Relaxed structures from a DFT study of Bi on Zn's site in ZnO (P63mc)

They can include metastable forms, forms that only their symmetry keeps from distorting, and reference structures, such as a clean host or a free molecule. Many lattices were held, and may come from another functional.

A supercell with the defect (1 Bi, 36 O and 35 Zn atoms, charge +1), relaxed in r2SCAN:
72
Lattice="9.7223 0 0 4.8612 8.4198 0 0 0 10.4402" pbc="T T T"
Zn 3.312 1.881 0.008
Zn 6.416 1.882 0.009
Bi 9.726 1.873 0.044
Zn 8.064 4.736 0.009
Zn 11.387 4.736 0.008
Zn 6.512 7.422 0.008
Zn 12.939 7.423 0.008
O 3.221 1.862 1.978
O 6.494 1.863 1.978
O 4.858 4.675 1.963
O 8.112 4.665 1.978
O 11.326 4.665 1.978
O 6.476 7.497 1.978
O 9.719 7.483 1.967
O 12.963 7.498 1.978
O 9.719 1.868 2.295
Zn 4.857 0.929 2.601
Zn 3.241 3.742 2.604
Zn 6.473 3.742 2.604
Zn 4.857 6.539 2.604
Zn 8.103 6.548 2.601
Zn 11.335 6.548 2.601
Zn 1.679 0.894 2.736
Zn 8.034 0.895 2.736
Zn 9.718 3.812 2.736
O 4.863 0.935 4.569
O 3.25 3.749 4.573
O 6.477 3.749 4.573
O 4.864 6.542 4.573
O 8.108 6.553 4.569
O 11.342 6.553 4.569
O 1.639 0.927 4.687
O 8.087 0.928 4.688
O 9.725 3.763 4.688
Zn 3.276 1.894 5.22
Zn 6.452 1.894 5.22
Zn 9.726 1.873 5.242
Zn 4.864 4.68 5.224
Zn 8.072 4.699 5.22
Zn 11.38 4.699 5.22
Zn 6.484 7.448 5.22
Zn 12.968 7.449 5.22
Zn 9.726 7.487 5.204
O 3.263 1.889 7.19
O 6.453 1.889 7.19
O 4.858 4.675 7.202
O 8.069 4.688 7.19
O 11.369 4.689 7.19
O 6.475 7.449 7.19
O 12.965 7.45 7.19
O 9.72 7.483 7.181
O 9.72 1.869 7.264
Zn 1.664 0.904 7.705
Zn 8.051 0.905 7.705
Zn 9.718 3.793 7.705
Zn 4.857 0.924 7.817
Zn 3.244 3.744 7.83
Zn 6.47 3.744 7.83
Zn 4.858 6.536 7.83
Zn 8.107 6.55 7.816
Zn 11.331 6.551 7.817
O 1.783 0.844 9.711
O 7.943 0.845 9.712
O 9.725 3.929 9.711
O 4.863 0.922 9.792
O 3.235 3.74 9.818
O 6.491 3.74 9.818
O 4.863 6.558 9.818
O 8.118 6.558 9.792
O 11.332 6.558 9.792
Zn 4.864 4.68 10.43
Zn 9.726 7.487 10.433

A supercell with the defect (1 Bi, 96 O and 95 Zn atoms, charge +1), relaxed in r2SCAN:
192
Lattice="12.9631 0 0 6.4815 11.2264 0 0 0 15.6603" pbc="T T T"
Zn 3.344 1.879 0.008
Zn 6.482 1.88 0.003
Zn 9.62 1.877 0.007
Zn 11.288 4.761 0.007
Zn 14.641 4.762 0.008
Zn 9.716 7.48 0.003
Zn 16.211 7.48 0.003
Zn 8.148 10.202 0.007
Zn 17.778 10.2 0.006
O 3.231 1.868 1.978
O 6.481 1.873 1.981
O 9.732 1.867 1.978
O 4.855 4.674 1.974
O 8.108 4.673 1.974
O 11.35 4.67 1.978
O 14.576 4.67 1.978
O 6.481 7.492 1.974
O 9.719 7.482 1.981
O 12.963 7.478 1.976
O 16.206 7.482 1.981
O 8.1 10.301 1.978
O 11.338 10.293 1.975
O 14.587 10.292 1.975
O 17.826 10.301 1.977
O 12.963 1.871 2.233
Zn 4.868 0.932 2.617
Zn 8.093 0.932 2.617
Zn 3.243 3.743 2.625
Zn 6.481 3.746 2.608
Zn 9.72 3.742 2.624
Zn 4.865 6.546 2.608
Zn 8.097 6.546 2.608
Zn 11.34 6.556 2.617
Zn 14.585 6.556 2.618
Zn 9.727 9.349 2.617
Zn 16.197 9.349 2.617
Zn 6.481 9.353 2.624
Zn 12.962 9.354 2.602
Zn 1.685 0.898 2.716
Zn 11.278 0.898 2.716
Zn 12.963 3.816 2.716
O 4.86 0.938 4.59
O 8.104 0.938 4.59
O 3.239 3.741 4.598
O 6.482 3.743 4.583
O 9.725 3.741 4.597
O 4.862 6.549 4.583
O 8.102 6.549 4.583
O 11.342 6.546 4.59
O 14.585 6.546 4.591
O 6.482 9.359 4.597
O 9.719 9.356 4.59
O 12.963 9.355 4.58
O 16.208 9.356 4.59
O 1.634 0.928 4.664
O 11.33 0.928 4.663
O 12.964 3.758 4.664
Zn 6.482 1.875 5.218
Zn 4.867 4.681 5.218
Zn 8.098 4.681 5.218
Zn 6.482 7.48 5.218
Zn 9.72 7.483 5.218
Zn 12.964 7.487 5.216
Zn 16.207 7.483 5.218
Zn 11.345 10.29 5.216
Zn 14.582 10.29 5.216
Zn 3.259 1.88 5.258
Zn 9.705 1.879 5.257
Zn 12.964 1.871 5.254
Zn 11.328 4.689 5.258
Zn 14.6 4.689 5.258
Zn 8.104 10.272 5.258
Zn 17.823 10.272 5.258
O 3.242 1.871 7.23
O 6.481 1.873 7.194
O 9.72 1.871 7.23
O 12.962 1.87 7.235
O 4.864 4.679 7.194
O 8.098 4.679 7.193
O 11.34 4.679 7.23
O 14.584 4.679 7.23
O 6.481 7.48 7.193
O 9.719 7.482 7.194
O 12.962 7.486 7.192
O 16.205 7.482 7.194
O 8.102 10.288 7.23
O 11.343 10.289 7.192
O 14.581 10.29 7.192
O 17.823 10.288 7.23
Zn 4.869 0.929 7.827
Zn 8.092 0.929 7.827
Zn 3.251 3.748 7.833
Zn 6.481 3.743 7.827
Zn 9.71 3.748 7.833
Zn 4.861 6.548 7.827
Zn 8.1 6.547 7.827
Zn 11.342 6.559 7.827
Zn 14.581 6.559 7.827
Zn 6.481 9.341 7.833
Zn 9.731 9.349 7.827
Zn 16.193 9.35 7.827
Zn 12.962 9.355 7.823
Zn 1.62 0.935 7.851
Zn 11.341 0.935 7.851
Zn 12.962 3.742 7.851
O 1.619 0.937 9.843
O 4.87 0.93 9.804
O 8.094 0.93 9.804
O 11.345 0.937 9.843
O 3.253 3.749 9.809
O 6.482 3.745 9.806
O 9.711 3.749 9.809
O 12.963 3.74 9.843
O 4.863 6.549 9.806
O 8.101 6.549 9.806
O 11.344 6.559 9.804
O 14.583 6.559 9.804
O 6.482 9.343 9.809
O 9.732 9.352 9.804
O 12.963 9.356 9.801
O 16.195 9.352 9.804
Zn 3.261 1.879 10.41
Zn 6.482 1.876 10.429
Zn 9.703 1.88 10.41
Zn 4.87 4.683 10.44
Zn 8.095 4.683 10.44
Zn 11.327 4.691 10.411
Zn 14.601 4.691 10.41
Zn 6.482 7.476 10.441
Zn 9.72 7.483 10.43
Zn 12.963 7.49 10.431
Zn 16.208 7.483 10.429
Zn 8.106 10.271 10.411
Zn 11.348 10.289 10.431
Zn 14.579 10.289 10.431
Zn 17.822 10.27 10.41
Zn 12.964 1.872 10.458
O 3.269 1.887 12.396
O 6.481 1.879 12.409
O 9.692 1.887 12.396
O 4.866 4.681 12.423
O 8.096 4.681 12.423
O 11.315 4.693 12.397
O 14.611 4.693 12.397
O 6.481 7.478 12.423
O 9.715 7.48 12.409
O 12.962 7.485 12.412
O 16.209 7.48 12.409
O 8.102 10.258 12.397
O 11.343 10.29 12.412
O 14.581 10.29 12.412
O 17.823 10.257 12.396
O 12.962 1.87 12.492
Zn 1.679 0.902 12.93
Zn 11.283 0.901 12.929
Zn 12.963 3.808 12.93
Zn 4.875 0.931 13.031
Zn 8.086 0.931 13.031
Zn 3.25 3.747 13.038
Zn 6.481 3.741 13.044
Zn 9.712 3.747 13.039
Zn 4.86 6.549 13.043
Zn 8.102 6.549 13.044
Zn 11.338 6.563 13.032
Zn 14.586 6.563 13.031
Zn 6.481 9.344 13.038
Zn 9.733 9.344 13.032
Zn 16.191 9.344 13.031
Zn 12.962 9.355 13.04
O 1.808 0.83 14.939
O 11.152 0.826 14.937
O 12.965 3.955 14.94
O 4.899 0.922 15.013
O 8.064 0.921 15.013
O 3.233 3.738 15.031
O 6.483 3.744 15.029
O 9.733 3.736 15.031
O 4.863 6.549 15.028
O 8.101 6.548 15.029
O 11.336 6.587 15.014
O 14.59 6.587 15.013
O 9.753 9.33 15.014
O 16.172 9.329 15.013
O 6.482 9.368 15.031
O 12.963 9.355 15.02
Bi 12.961 1.869 15.658
Zn 4.869 4.683 15.655
Zn 8.097 4.682 15.655
Zn 6.482 7.479 15.655
Zn 12.963 7.496 15.654
Zn 11.354 10.285 15.654
Zn 14.572 10.284 15.654

A supercell with the defect (1 Bi, 36 O and 35 Zn atoms, charge +1), relaxed in HSE06 with r2SCAN's correction to the forces for the k-mesh:
72
Lattice="9.7644 0 0 4.8822 8.4562 0 0 0 10.4873" pbc="T T T"
Zn 3.325 1.889 0.009
Zn 6.441 1.889 0.01
Bi 9.763 1.877 0.028
Zn 8.098 4.756 0.009
Zn 11.434 4.755 0.009
Zn 6.541 7.454 0.009
Zn 12.992 7.453 0.009
O 3.239 1.872 1.989
O 6.521 1.872 1.989
O 4.88 4.697 1.974
O 8.147 4.687 1.988
O 11.378 4.688 1.989
O 6.506 7.529 1.988
O 9.762 7.515 1.977
O 13.019 7.53 1.989
O 9.762 1.878 2.268
Zn 4.879 0.932 2.617
Zn 3.257 3.759 2.618
Zn 6.502 3.759 2.618
Zn 4.879 6.569 2.618
Zn 8.139 6.578 2.616
Zn 11.384 6.578 2.617
Zn 1.684 0.903 2.738
Zn 8.075 0.904 2.739
Zn 9.762 3.826 2.738
O 4.884 0.938 4.594
O 3.264 3.764 4.597
O 6.505 3.764 4.597
O 4.885 6.571 4.597
O 8.142 6.58 4.593
O 11.391 6.58 4.594
O 1.644 0.933 4.698
O 8.125 0.933 4.699
O 9.766 3.776 4.698
Zn 3.287 1.9 5.243
Zn 6.483 1.9 5.242
Zn 4.885 4.7 5.247
Zn 8.11 4.716 5.243
Zn 11.425 4.716 5.243
Zn 6.512 7.484 5.243
Zn 9.767 7.519 5.231
Zn 13.024 7.484 5.242
Zn 9.768 1.881 5.264
O 3.276 1.896 7.223
O 6.483 1.896 7.222
O 4.88 4.696 7.237
O 8.108 4.707 7.223
O 11.417 4.707 7.223
O 6.504 7.485 7.223
O 9.762 7.515 7.219
O 13.021 7.485 7.222
O 9.762 1.876 7.299
Zn 1.672 0.91 7.745
Zn 8.085 0.909 7.744
Zn 9.762 3.809 7.745
Zn 4.879 0.929 7.852
Zn 3.259 3.76 7.865
Zn 6.499 3.76 7.864
Zn 4.879 6.567 7.864
Zn 8.141 6.578 7.852
Zn 11.382 6.578 7.852
O 1.78 0.854 9.764
O 4.882 0.928 9.84
O 7.982 0.851 9.763
O 9.766 3.931 9.766
O 8.151 6.585 9.839
O 11.381 6.584 9.839
O 3.249 3.756 9.864
O 6.518 3.756 9.864
O 4.884 6.587 9.864
Zn 4.884 4.7 10.479
Zn 9.767 7.519 10.481

A supercell with the defect (1 Bi, 36 O and 35 Zn atoms, charge +1), relaxed in PBEsol with r2SCAN's correction to the forces for the k-mesh:
72
Lattice="9.708 0 0 4.854 8.4074 0 0 0 10.449" pbc="T T T"
Zn 3.308 1.88 0.014
Zn 6.405 1.88 0.014
Bi 9.711 1.87 0.037
Zn 8.05 4.727 0.013
Zn 11.372 4.728 0.013
Zn 6.501 7.411 0.013
Zn 12.92 7.411 0.013
O 3.219 1.861 1.98
O 6.482 1.861 1.98
O 4.851 4.668 1.965
O 8.098 4.659 1.98
O 11.312 4.66 1.98
O 6.466 7.484 1.98
O 9.705 7.471 1.968
O 12.943 7.485 1.98
O 9.705 1.866 2.281
Zn 4.849 0.926 2.609
Zn 3.238 3.737 2.611
Zn 6.462 3.737 2.611
Zn 4.85 6.529 2.611
Zn 8.091 6.538 2.608
Zn 11.317 6.539 2.608
Zn 1.677 0.894 2.731
Zn 8.022 0.895 2.731
Zn 9.704 3.806 2.731
O 4.857 0.933 4.574
O 3.247 3.744 4.577
O 6.468 3.745 4.578
O 4.858 6.533 4.578
O 8.097 6.544 4.574
O 11.326 6.545 4.574
O 1.637 0.928 4.681
O 8.078 0.929 4.682
O 9.712 3.757 4.682
Zn 3.271 1.891 5.225
Zn 6.446 1.892 5.225
Zn 9.713 1.872 5.247
Zn 4.858 4.674 5.233
Zn 8.063 4.692 5.225
Zn 11.363 4.692 5.225
Zn 6.476 7.441 5.225
Zn 12.95 7.441 5.225
Zn 9.712 7.477 5.214
O 3.257 1.885 7.194
O 6.442 1.885 7.194
O 4.85 4.668 7.209
O 8.057 4.679 7.194
O 11.352 4.68 7.194
O 6.464 7.439 7.194
O 12.945 7.439 7.193
O 9.704 7.47 7.189
O 9.704 1.865 7.265
Zn 1.66 0.904 7.714
Zn 8.038 0.904 7.714
Zn 9.704 3.786 7.714
Zn 4.849 0.922 7.826
Zn 3.239 3.737 7.84
Zn 6.46 3.737 7.839
Zn 4.85 6.527 7.839
Zn 8.093 6.539 7.826
Zn 11.314 6.54 7.826
O 1.786 0.84 9.717
O 7.926 0.84 9.717
O 9.711 3.929 9.717
O 4.856 0.92 9.799
O 3.231 3.734 9.824
O 6.48 3.734 9.824
O 4.855 6.548 9.824
O 8.105 6.547 9.8
O 11.315 6.548 9.8
Zn 4.857 4.673 10.443
Zn 9.711 7.475 10.445
